Relaxed structures: Sc2HfN2

In Sc2HfN2, every N atom was replaced by C, O or P. Each began in the structure of Sc2HfN2, and the atoms and the lattice relaxed within its symmetry.

Sc2HfN2 (Immm), relaxed in AM05 (VASP):
{"group": "Immm", "cell": {"a": 3.168, "b": 4.473, "c": 9.627}, "sites": [["Hf", "2a", 0, 0, 0], ["N", "4j", 0, 0.5, 0.338], ["Sc", "4i", 0, 0, 0.3188]]}

Sc2HfN2 (Immm), relaxed in OFR2 (VASP):
{"group": "Immm", "cell": {"a": 3.181, "b": 4.477, "c": 9.657}, "sites": [["Hf", "2a", 0, 0, 0], ["N", "4j", 0, 0.5, 0.3379], ["Sc", "4i", 0, 0, 0.3192]]}

Sc2HfC2 (Immm), relaxed in PBEsol (our DFT code):
{"group": "Immm", "cell": {"a": 3.256, "b": 4.617, "c": 9.934}, "sites": [["C", "4j", 0, 0.5, 0.3408], ["Hf", "2a", 0, 0, 0], ["Sc", "4i", 0, 0, 0.3194]]}

Sc2HfC2 (Immm), relaxed in AM05 (VASP):
{"group": "Immm", "cell": {"a": 3.254, "b": 4.624, "c": 9.924}, "sites": [["C", "4j", 0, 0.5, 0.3409], ["Hf", "2a", 0, 0, 0], ["Sc", "4i", 0, 0, 0.3198]]}

Sc2HfC2 (Immm), relaxed in OFR2 (VASP):
{"group": "Immm", "cell": {"a": 3.271, "b": 4.639, "c": 9.963}, "sites": [["C", "4j", 0, 0.5, 0.3411], ["Hf", "2a", 0, 0, 0], ["Sc", "4i", 0, 0, 0.3197]]}

Sc2HfC2 (Immm), relaxed in HSE06 (our DFT code):
{"group": "Immm", "cell": {"a": 3.284, "b": 4.652, "c": 10.017}, "sites": [["C", "4j", 0, 0.5, 0.3408], ["Hf", "2a", 0, 0, 0], ["Sc", "4i", 0, 0, 0.3185]]}

Sc2HfO2 (Immm), relaxed in PBEsol (our DFT code):
{"group": "Immm", "cell": {"a": 3.184, "b": 4.328, "c": 9.628}, "sites": [["Hf", "2a", 0, 0, 0], ["O", "4j", 0, 0.5, 0.3367], ["Sc", "4i", 0, 0, 0.3232]]}

Sc2HfO2 (Immm), relaxed in AM05 (VASP):
{"group": "Immm", "cell": {"a": 3.183, "b": 4.343, "c": 9.602}, "sites": [["Hf", "2a", 0, 0, 0], ["O", "4j", 0, 0.5, 0.339], ["Sc", "4i", 0, 0, 0.3228]]}

Sc2HfO2 (Immm), relaxed in OFR2 (VASP):
{"group": "Immm", "cell": {"a": 3.139, "b": 4.449, "c": 9.548}, "sites": [["Hf", "2a", 0, 0, 0], ["O", "4j", 0, 0.5, 0.3333], ["Sc", "4i", 0, 0, 0.3286]]}

Sc2HfO2 (Immm), relaxed in HSE06 (our DFT code):
{"group": "Immm", "cell": {"a": 3.233, "b": 4.277, "c": 9.791}, "sites": [["Hf", "2a", 0, 0, 0], ["O", "4j", 0, 0.5, 0.3371], ["Sc", "4i", 0, 0, 0.3234]]}

Sc2HfP2 (Immm), relaxed in PBEsol (our DFT code):
{"group": "Immm", "cell": {"a": 3.619, "b": 5.137, "c": 10.718}, "sites": [["Hf", "2a", 0, 0, 0], ["P", "4j", 0, 0.5, 0.3326], ["Sc", "4i", 0, 0, 0.3329]]}

Sc2HfP2 (Immm), relaxed in AM05 (VASP):
{"group": "Immm", "cell": {"a": 3.613, "b": 5.141, "c": 10.704}, "sites": [["Hf", "2a", 0, 0, 0], ["P", "4j", 0, 0.5, 0.3326], ["Sc", "4i", 0, 0, 0.3334]]}

Sc2HfP2 (Immm), relaxed in OFR2 (VASP):
{"group": "Immm", "cell": {"a": 3.631, "b": 5.162, "c": 10.779}, "sites": [["Hf", "2a", 0, 0, 0], ["P", "4j", 0, 0.5, 0.3336], ["Sc", "4i", 0, 0, 0.3328]]}

Sc2HfP2 (Immm), relaxed in HSE06 (our DFT code):
{"group": "Immm", "cell": {"a": 3.658, "b": 5.166, "c": 10.819}, "sites": [["Hf", "2a", 0, 0, 0], ["P", "4j", 0, 0.5, 0.3332], ["Sc", "4i", 0, 0, 0.331]]}

Sc2HfO2 (Immm), held on the lattice of Sc2HfN2, relaxed in r2SCAN (our DFT code):
{"group": "Immm", "cell": {"a": 3.197, "b": 4.483, "c": 9.723}, "sites": [["Hf", "2a", 0, 0, 0], ["O", "4j", 0, 0.5, 0.3341], ["Sc", "4i", 0, 0, 0.3268]]}

Sc2HfO2 (Immm), held on the lattice of Sc2HfN2, relaxed in PBEsol (our DFT code):
{"group": "Immm", "cell": {"a": 3.171, "b": 4.461, "c": 9.644}, "sites": [["Hf", "2a", 0, 0, 0], ["O", "4j", 0, 0.5, 0.3345], ["Sc", "4i", 0, 0, 0.3249]]}

Sc2HfO2 (Immm), held on the lattice of Sc2HfN2, relaxed in AM05 (VASP):
{"group": "Immm", "cell": {"a": 3.168, "b": 4.473, "c": 9.627}, "sites": [["Hf", "2a", 0, 0, 0], ["O", "4j", 0, 0.5, 0.3369], ["Sc", "4i", 0, 0, 0.3245]]}

Sc2HfO2 (Immm), held on the lattice of Sc2HfN2, relaxed in OFR2 (VASP):
{"group": "Immm", "cell": {"a": 3.181, "b": 4.477, "c": 9.656}, "sites": [["Hf", "2a", 0, 0, 0], ["O", "4j", 0, 0.5, 0.3352], ["Sc", "4i", 0, 0, 0.3266]]}

Sc2HfO2 (Immm), held on the lattice of Sc2HfN2, relaxed in HSE06 (our DFT code):
{"group": "Immm", "cell": {"a": 3.194, "b": 4.467, "c": 9.722}, "sites": [["Hf", "2a", 0, 0, 0], ["O", "4j", 0, 0.5, 0.3342], ["Sc", "4i", 0, 0, 0.3253]]}
